Computed properties of Y2Sc2InN5 (I4mm)

The starting structure is that of ScN (Fm-3m), with 2/5 of the Sc replaced by Y and 1/5 of the Sc replaced by In in one ordered arrangement.

How was it computed?
We optimised the atoms and lattice with plane-wave PBEsol in Quantum ESPRESSO, keeping the symmetry. For comparison we relaxed it with the machine-learned potential MACE-MPA-0+D3(BJ).

Computing times, on virtual CPUs of a shared server
Method | k-points | One run
PBEsol (Quantum ESPRESSO) | 7×7×7 | 1.7 min on 8 CPUs
MACE-MPA-0+D3(BJ) | n/a | under 1 s on 1 CPU
One run is the wall time to compute the 10-atom cell from scratch, at fixed geometry with those k-points, plus any analysis of its bands, orbitals and charges, which differs between methods.

Where are the atoms?
Tetragonal, I4mm (No. 107), with a = 3.306 Å, c = 23.397 Å
N 2a (0, 0, 0.0970), 2a (0, 0, 0.6995), 2a (0, 0, 0.2940), 2a (0, 0, 0.9033), 2a (0, 0, 0.4995)
Sc 2a (0, 0, 0.0005), 2a (0, 0, 0.2008)
Y 2a (0, 0, 0.6000), 2a (0, 0, 0.8012)
In 2a (0, 0, 0.4040)

Y has 6 N at 2.33 to 2.39 Å; Sc has 6 N at 2.18 to 2.43 Å; In has 6 N at 2.23 to 2.57 Å.

What is known of its stability?
At 0 K, PBEsol in the program VASP finds it unstable, with imaginary vibration at the zone centre (down to 84i cm⁻¹).

What does the calculation predict?
Band gap (eV): PBEsol gives 0.23
Formation energy (eV/atom): PBEsol gives −1.496, MACE-MPA-0+D3(BJ) gives −1.501
Volume per atom (Å³): PBEsol gives 12.79, MACE-MPA-0+D3(BJ) gives 12.92
Bulk modulus (GPa): MACE-MPA-0+D3(BJ) gives 180
Highest TO phonon at Γ (cm⁻¹): MACE-MPA-0+D3(BJ) gives 627

The PBEsol gap is so narrow that the bands may be crossed or inverted.